Relaxed structures: Ag3Cd

Films of Ag3Cd with (0001) faces were cut to different thicknesses. Each has the bulk's composition, and bare surfaces. The in-plane lattice was held at the bulk's, and all atoms relaxed.

The (0001) surface of Ag3Cd (P63/mmc), 4.7 Å film, relaxed in PBEsol (VASP):
8
Lattice="5.8016 0 0 -2.9008 5.0243 0 0 0 15.3727" pbc="T T F"
Cd 2.901 1.675 6.411
Ag 0 1.675 6.519
Ag -1.45 4.187 6.519
Ag 1.45 4.187 6.519
Ag 1.45 0.837 8.854
Ag 4.351 0.837 8.854
Ag 2.901 3.349 8.854
Cd 0 3.35 8.962

The (0001) surface of Ag3Cd (P63/mmc), 7.1 Å film, relaxed in PBEsol (VASP):
12
Lattice="5.8016 0 0 -2.9008 5.0243 0 0 0 17.7454" pbc="T T F"
Cd 2.901 1.675 6.346
Ag 0 1.67 6.495
Ag -1.455 4.189 6.495
Ag 1.455 4.189 6.495
Ag 1.449 0.837 8.873
Ag 4.352 0.837 8.873
Cd 0 3.35 8.873
Ag 2.901 3.351 8.873
Ag 0 1.67 11.25
Ag -1.455 4.189 11.25
Ag 1.455 4.189 11.25
Cd 2.901 1.675 11.4

The (0001) surface of Ag3Cd (P63/mmc), 9.5 Å film, relaxed in PBEsol (VASP):
16
Lattice="5.8016 0 0 -2.9008 5.0243 0 0 0 20.1181" pbc="T T F"
Cd 2.901 1.675 6.388
Ag 0 1.671 6.523
Ag -1.454 4.189 6.523
Ag 1.454 4.189 6.523
Ag 1.441 0.832 8.865
Ag 4.361 0.832 8.865
Cd 0 3.35 8.886
Ag 2.901 3.361 8.865
Cd 2.901 1.675 11.232
Ag 0 1.664 11.253
Ag -1.46 4.192 11.253
Ag 1.46 4.192 11.253
Ag 1.447 0.835 13.595
Ag 4.355 0.835 13.595
Ag 2.901 3.353 13.595
Cd 0 3.35 13.73
